Relaxed structures: HfGeO4

In HfGeO4, one Ge atom in 4 was replaced by Na or Rh. All runs used one cell of 24 atoms, in which the atoms and the lattice relaxed.

Na substituting for Ge in HfGeO4 (C2/c), 1 in 4, spin-polarized, relaxed in r2SCAN (VASP):
24
Lattice="-2.4773 -2.4323 -5.2371 -2.4773 -2.4323 5.2371 -5.0392 4.9491 0" pbc="T T T"
O -3.831 -0.731 -4.328
O -6.383 0.974 -4.334
Hf -7.495 0.063 -2.576
Hf -2.498 0.021 -2.546
O -4.144 -1.116 -1.739
O -5.975 0.976 -1.611
O -6.659 -1.176 -0.863
O -1.581 -1.124 -0.886
O -3.416 1.167 -0.886
O -8.332 1.303 -0.863
Hf -4.946 -4.806 -0.062
Hf -5.006 -0.017 -0.062
Ge -7.367 2.491 0.013
Ge -2.669 2.5 0.013
O -3.643 -1.659 0.91
O -6.131 1.585 0.903
O -4.05 -3.851 1.6
O -5.901 -0.972 1.6
O -1.128 -0.791 1.744
O -3.869 0.833 1.744
Na -7.495 0.063 2.531
Ge -2.498 0.021 2.571
O -3.33 -1.274 3.498
O -6.538 1.583 3.626

Na substituting for Ge in HfGeO4 (C2/c), 1 in 4, spin-polarized, relaxed in PBEsol (VASP) (doubtful: it relaxed to a cell whose proportions differ from the given one's by over 8%):
24
Lattice="-2.4754 -2.4594 -5.22 -2.4754 -2.4594 5.22 -4.9829 4.9508 0" pbc="T T T"
O -3.835 -0.863 -4.332
O -6.339 0.927 -4.314
Hf -7.45 0.024 -2.584
Hf -2.483 0.008 -2.596
O -4.132 -1.132 -1.741
O -5.957 0.935 -1.579
O -6.625 -1.25 -0.866
O -1.554 -1.131 -0.899
O -3.412 1.147 -0.899
O -8.275 1.298 -0.866
Hf -4.949 -4.847 -0.017
Hf -4.969 -0.056 -0.017
Ge -7.312 2.502 0.009
Ge -2.638 2.465 0.009
O -3.607 -1.58 0.888
O -6.086 1.581 0.906
O -4.057 -3.906 1.587
O -5.861 -0.997 1.587
O -1.123 -0.834 1.74
O -3.844 0.85 1.74
Na -7.45 0.024 2.558
Ge -2.483 0.008 2.568
O -3.311 -1.312 3.479
O -6.469 1.572 3.641

Rh substituting for Ge in HfGeO4 (C2/c), 1 in 4, spin-polarized, relaxed in r2SCAN (VASP):
24
Lattice="-2.4224 -2.3479 -5.2064 -2.4224 -2.3479 5.2064 -5.0846 4.9358 0" pbc="T T T"
Ge -4.976 0.114 -5.156
O -3.692 -0.8 -4.34
O -6.155 1.143 -4.245
Hf -2.482 0.06 -2.562
Hf -7.447 0.18 -2.509
O -4.104 -1.039 -1.746
O -5.848 1.273 -1.702
O -1.603 -1.066 -0.839
O -6.576 -0.946 -0.838
O -3.362 1.186 -0.839
O -8.318 1.306 -0.838
Hf -4.927 0.084 -0.039
Ge -7.495 2.594 0.051
O -3.695 -1.428 0.866
O -6.317 1.565 0.961
O -3.958 -3.828 1.735
O -1.132 -0.89 1.731
O -5.852 -0.748 1.735
O -3.832 1.01 1.731
Rh -7.447 0.18 2.246
Ge -2.482 0.06 2.464
O -3.283 -1.189 3.46
O -6.624 1.435 3.505
Hf -2.46 -2.312 5.168

Rh substituting for Ge in HfGeO4 (C2/c), 1 in 4, spin-polarized, relaxed in PBEsol (VASP):
24
Lattice="-2.4129 -2.3319 -5.1811 -2.4129 -2.3319 5.1811 -5.1029 4.9415 0" pbc="T T T"
Ge -4.974 0.124 -5.113
O -3.693 -0.807 -4.295
O -6.15 1.183 -4.216
Hf -2.482 0.069 -2.543
Hf -7.446 0.208 -2.493
O -4.102 -1.027 -1.726
O -5.846 1.297 -1.689
O -1.603 -1.051 -0.844
O -6.574 -0.923 -0.844
O -3.362 1.19 -0.844
O -8.319 1.34 -0.844
Hf -4.935 0.107 -0.048
Ge -2.403 -2.317 0.068
O -3.684 -1.386 0.886
O -6.33 1.566 0.966
O -3.936 -3.795 1.723
O -1.123 -0.904 1.705
O -5.855 -0.73 1.723
O -3.841 1.043 1.705
Rh -7.446 0.208 2.217
Ge -2.482 0.069 2.422
O -3.276 -1.166 3.456
O -6.634 1.451 3.492
Hf -2.442 -2.3 5.133
